Relaxed structures: Cs2SiS3

In Cs2SiS3, a fraction x of the Si atoms was replaced by Ge. Every composition used one cell of 12 atoms with 2 of these sites, and the atoms and the lattice relaxed.

Cs2SiS3 (C2/m), relaxed in LDA (GPAW):
{"group": "C2/m", "cell": {"a": 13.304, "b": 6.942, "c": 9.628, "beta": 125.0}, "sites": [["Cs", "4i", 0.0785, 0, 0.3563], ["Cs", "4i", 0.2013, 0.5, 0.8135], ["S", "4g", 0, 0.2672, 0], ["S", "4i", 0.1092, 0.5, 0.3889], ["S", "4i", 0.2143, 0, 0.7769], ["Si", "4i", 0.1132, 0.5, 0.1773]]}

Cs2SiS3 (C2/m), relaxed in optB88-vdW (CP2K):
{"group": "C2/m", "cell": {"a": 13.659, "b": 7.129, "c": 9.904, "beta": 125.09}, "sites": [["Cs", "4i", 0.0801, 0, 0.3581], ["Cs", "4i", 0.2002, 0.5, 0.8161], ["S", "4g", 0, 0.2728, 0], ["S", "4i", 0.1087, 0.5, 0.3834], ["S", "4i", 0.2172, 0, 0.778], ["Si", "4i", 0.1131, 0.5, 0.1764]]}

Cs4SiGeS6 (Cm), relaxed in PBEsol (our DFT code):
{"group": "Cm", "cell": {"a": 13.728, "b": 7.098, "c": 9.934, "beta": 125.48}, "sites": [["Cs", "2a", 0.0778, 0, 0.358], ["Cs", "2a", 0.1964, 0.5, 0.8173], ["Cs", "2a", 0.3029, 0, 0.1871], ["Cs", "2a", 0.4177, 0.5, 0.64], ["Ge", "2a", 0.3851, 0, 0.8209], ["S", "2a", 0.1104, 0.5, 0.3822], ["S", "2a", 0.2111, 0, 0.7776], ["S", "2a", 0.2841, 0.5, 0.2239], ["S", "2a", 0.3884, 0, 0.6059], ["S", "4b", 0.0057, 0.2675, 0.0053], ["Si", "2a", 0.1147, 0.5, 0.1764]]}

Cs4SiGeS6 (Cm), relaxed in LDA (GPAW):
{"group": "Cm", "cell": {"a": 13.365, "b": 6.955, "c": 9.67, "beta": 124.81}, "sites": [["Cs", "2a", 0.0774, 0, 0.3565], ["Cs", "2a", 0.2004, 0.5, 0.8163], ["Cs", "2a", 0.3, 0, 0.1862], ["Cs", "2a", 0.4186, 0.5, 0.643], ["Ge", "2a", 0.3847, 0, 0.8182], ["S", "2a", 0.1095, 0.5, 0.3891], ["S", "2a", 0.2074, 0, 0.7749], ["S", "2a", 0.2868, 0.5, 0.2254], ["S", "2a", 0.3902, 0, 0.5999], ["S", "4b", 0.0051, 0.2634, 0.0057], ["Si", "2a", 0.1149, 0.5, 0.1792]]}

Cs4SiGeS6 (Cm), relaxed in optB88-vdW (CP2K):
{"group": "Cm", "cell": {"a": 13.757, "b": 7.15, "c": 9.963, "beta": 124.99}, "sites": [["Cs", "2a", 0.0778, 0, 0.357], ["Cs", "2a", 0.1988, 0.5, 0.819], ["Cs", "2a", 0.3009, 0, 0.1846], ["Cs", "2a", 0.4172, 0.5, 0.6405], ["Ge", "2a", 0.3844, 0, 0.8186], ["S", "2a", 0.1094, 0.5, 0.3835], ["S", "2a", 0.2098, 0, 0.7759], ["S", "2a", 0.284, 0.5, 0.2245], ["S", "2a", 0.3902, 0, 0.6041], ["S", "4b", 0.0062, 0.2683, 0.0068], ["Si", "2a", 0.1152, 0.5, 0.1785]]}

Cs2GeS3 (C2/m), relaxed in PBEsol (our DFT code):
{"group": "C2/m", "cell": {"a": 13.808, "b": 7.119, "c": 9.97, "beta": 125.37}, "sites": [["Cs", "4i", 0.0802, 0, 0.3592], ["Cs", "4i", 0.1954, 0.5, 0.8152], ["Ge", "4i", 0.1166, 0.5, 0.1808], ["S", "4g", 0, 0.2634, 0], ["S", "4i", 0.1119, 0.5, 0.3942], ["S", "4i", 0.21, 0, 0.7753]]}

Cs2GeS3 (C2/m), relaxed in LDA (GPAW):
{"group": "C2/m", "cell": {"a": 13.429, "b": 6.97, "c": 9.707, "beta": 124.67}, "sites": [["Cs", "4i", 0.0801, 0, 0.3573], ["Cs", "4i", 0.1992, 0.5, 0.816], ["Ge", "4i", 0.1167, 0.5, 0.1835], ["S", "4g", 0, 0.2591, 0], ["S", "4i", 0.1102, 0.5, 0.4004], ["S", "4i", 0.2066, 0, 0.7729]]}

Cs2GeS3 (C2/m), relaxed in optB88-vdW (CP2K):
{"group": "C2/m", "cell": {"a": 13.864, "b": 7.175, "c": 10.017, "beta": 124.99}, "sites": [["Cs", "4i", 0.0801, 0, 0.3583], ["Cs", "4i", 0.1978, 0.5, 0.8175], ["Ge", "4i", 0.1174, 0.5, 0.1834], ["S", "4g", 0, 0.2628, 0], ["S", "4i", 0.1107, 0.5, 0.3963], ["S", "4i", 0.2091, 0, 0.774]]}
